Relaxed structures: OsSb2

Films of OsSb2 with (100) faces were cut to different thicknesses. Each has the bulk's composition, and bare surfaces. The in-plane lattice was held at the bulk's, and all atoms relaxed.

OsSb2 (Pnnm), relaxed in LDA (SIESTA):
{"group": "Pnnm", "cell": {"a": 5.962, "b": 6.692, "c": 3.208}, "sites": [["Os", "2a", 0, 0, 0], ["Sb", "4g", 0.1803, 0.3574, 0]]}

The (100) surface of OsSb2 (Pnnm), 6.0 Å film, relaxed in r2SCAN (VASP):
6
Lattice="6.7203 0 0 0 3.2435 0 0 0 18.1362" pbc="T T F"
Sb 2.279 0 6.428
Os 0.094 0 7.733
Sb 4.347 0 8.626
Sb 0.986 1.622 9.51
Os 3.454 1.622 10.404
Sb 5.639 1.622 11.708

The (100) surface of OsSb2 (Pnnm), 6.0 Å film, relaxed in PBEsol (VASP):
6
Lattice="6.6908 0 0 0 3.205 0 0 0 18.1362" pbc="T T F"
Sb 2.274 0 6.448
Os 0.08 0 7.716
Sb 4.337 0 8.64
Sb 0.991 1.603 9.496
Os 3.426 1.603 10.42
Sb 5.619 1.603 11.689

The (100) surface of OsSb2 (Pnnm), 6.0 Å film, relaxed in LDA (SIESTA):
6
Lattice="6.693 0 0 0 3.2063 0 0 0 18.1362" pbc="T T F"
Sb 2.275 0 6.435
Os 0.086 0 7.721
Sb 4.332 0 8.613
Sb 0.985 1.603 9.523
Os 3.433 1.603 10.415
Sb 5.621 1.603 11.701

The (100) surface of OsSb2 (Pnnm), 8.9 Å film, relaxed in r2SCAN (VASP):
9
Lattice="6.7203 0 0 0 3.2435 0 0 0 21.1141" pbc="T T F"
Sb 2.253 0 6.429
Os 0.046 0 7.713
Sb 4.285 0 8.634
Sb 0.973 1.622 9.456
Os 3.36 1.622 10.557
Sb 5.747 1.622 11.658
Sb 2.435 0 12.48
Os 6.674 0 13.401
Sb 4.467 0 14.685

The (100) surface of OsSb2 (Pnnm), 8.9 Å film, relaxed in PBEsol (VASP):
9
Lattice="6.6908 0 0 0 3.205 0 0 0 21.1141" pbc="T T F"
Sb 2.242 0 6.443
Os 0.036 0 7.708
Sb 4.273 0 8.635
Sb 0.978 1.603 9.459
Os 3.345 1.603 10.557
Sb 5.713 1.603 11.655
Sb 2.418 0 12.479
Os 6.655 0 13.406
Sb 4.449 0 14.671

The (100) surface of OsSb2 (Pnnm), 8.9 Å film, relaxed in LDA (SIESTA):
9
Lattice="6.693 0 0 0 3.2063 0 0 0 21.1141" pbc="T T F"
Sb 2.244 0 6.431
Os 0.037 0 7.706
Sb 4.269 0 8.62
Sb 0.976 1.603 9.468
Os 3.347 1.603 10.557
Sb 5.717 1.603 11.646
Sb 2.424 0 12.494
Os 6.656 0 13.408
Sb 4.449 0 14.683

The (100) surface of OsSb2 (Pnnm), 11.9 Å film, relaxed in r2SCAN (VASP):
12
Lattice="6.7203 0 0 0 3.2435 0 0 0 24.0919" pbc="T T F"
Sb 2.289 0 6.438
Os 0.071 0 7.705
Sb 4.314 0 8.64
Sb 0.98 1.622 9.455
Os 3.371 1.622 10.565
Sb 5.777 1.622 11.643
Sb 2.417 0 12.449
Os 0.011 0 13.527
Sb 4.34 0 14.637
Sb 0.954 1.622 15.452
Os 3.431 1.622 16.387
Sb 5.649 1.622 17.654

The (100) surface of OsSb2 (Pnnm), 11.9 Å film, relaxed in PBEsol (VASP):
12
Lattice="6.6908 0 0 0 3.205 0 0 0 24.0919" pbc="T T F"
Sb 2.278 0 6.453
Os 0.061 0 7.699
Sb 4.306 0 8.646
Sb 0.983 1.603 9.458
Os 3.356 1.603 10.569
Sb 5.743 1.603 11.638
Sb 2.397 0 12.454
Os 0.011 0 13.523
Sb 4.329 0 14.634
Sb 0.96 1.603 15.446
Os 3.406 1.603 16.393
Sb 5.624 1.603 17.639

The (100) surface of OsSb2 (Pnnm), 11.9 Å film, relaxed in LDA (SIESTA):
12
Lattice="6.693 0 0 0 3.2063 0 0 0 24.0919" pbc="T T F"
Sb 2.282 0 6.443
Os 0.062 0 7.698
Sb 4.302 0 8.63
Sb 0.983 1.603 9.467
Os 3.358 1.603 10.57
Sb 5.745 1.603 11.633
Sb 2.398 0 12.459
Os 0.012 0 13.522
Sb 4.329 0 14.624
Sb 0.955 1.603 15.462
Os 3.409 1.603 16.394
Sb 5.629 1.603 17.649

The (100) surface of OsSb2 (Pnnm), 14.9 Å film, relaxed in r2SCAN (VASP):
15
Lattice="6.7203 0 0 0 3.2435 0 0 0 27.0697" pbc="T T F"
Sb 2.269 0 6.437
Os 0.052 0 7.707
Sb 4.297 0 8.636
Sb 0.962 1.622 9.457
Os 3.353 1.622 10.559
Sb 5.754 1.622 11.646
Sb 2.414 0 12.449
Os 0 0 13.535
Sb 4.306 0 14.621
Sb 0.966 1.622 15.423
Os 3.367 1.622 16.511
Sb 5.758 1.622 17.613
Sb 2.423 0 18.434
Os 6.668 0 19.363
Sb 4.451 0 20.633

The (100) surface of OsSb2 (Pnnm), 14.9 Å film, relaxed in PBEsol (VASP):
15
Lattice="6.6908 0 0 0 3.205 0 0 0 27.0697" pbc="T T F"
Sb 2.26 0 6.455
Os 0.043 0 7.704
Sb 4.29 0 8.647
Sb 0.966 1.603 9.462
Os 3.339 1.603 10.565
Sb 5.72 1.603 11.645
Sb 2.395 0 12.457
Os 0 0 13.535
Sb 4.296 0 14.613
Sb 0.971 1.603 15.424
Os 3.352 1.603 16.504
Sb 5.725 1.603 17.608
Sb 2.401 0 18.423
Os 6.648 0 19.366
Sb 4.431 0 20.614

The (100) surface of OsSb2 (Pnnm), 14.9 Å film, relaxed in LDA (SIESTA):
15
Lattice="6.693 0 0 0 3.2063 0 0 0 27.0697" pbc="T T F"
Sb 2.263 0 6.442
Os 0.044 0 7.7
Sb 4.286 0 8.628
Sb 0.965 1.603 9.47
Os 3.34 1.603 10.563
Sb 5.722 1.603 11.638
Sb 2.397 0 12.461
Os 0 0 13.535
Sb 4.297 0 14.609
Sb 0.972 1.603 15.432
Os 3.353 1.603 16.507
Sb 5.728 1.603 17.6
Sb 2.407 0 18.441
Os 6.649 0 19.37
Sb 4.43 0 20.628
